Relaxed structures: BaSrZr2O6

In BaSrZr2O6, every Sr atom was replaced by Ca or Pb. Each began in the structure of BaSrZr2O6, and the atoms and the lattice relaxed within its symmetry.

BaCaZr2O6 (P4/mmm), unstable to distortion according to a learned potential, relaxed in PBEsol (VASP):
{"group": "P4/mmm", "cell": {"a": 4.146, "c": 8.286}, "sites": [["Ba", "1a", 0, 0, 0], ["Ca", "1b", 0, 0, 0.5], ["O", "1c", 0.5, 0.5, 0], ["O", "1d", 0.5, 0.5, 0.5], ["O", "4i", 0, 0.5, 0.2606], ["Zr", "2h", 0.5, 0.5, 0.2553]]}

BaCaZr2O6 (P4/mmm), held on the lattice of BaSrZr2O6, relaxed in PBEsol (VASP):
{"group": "P4/mmm", "cell": {"a": 4.162, "c": 8.322}, "sites": [["Ba", "1a", 0, 0, 0], ["Ca", "1b", 0, 0, 0.5], ["O", "1c", 0.5, 0.5, 0], ["O", "1d", 0.5, 0.5, 0.5], ["O", "4i", 0, 0.5, 0.2604], ["Zr", "2h", 0.5, 0.5, 0.2554]]}
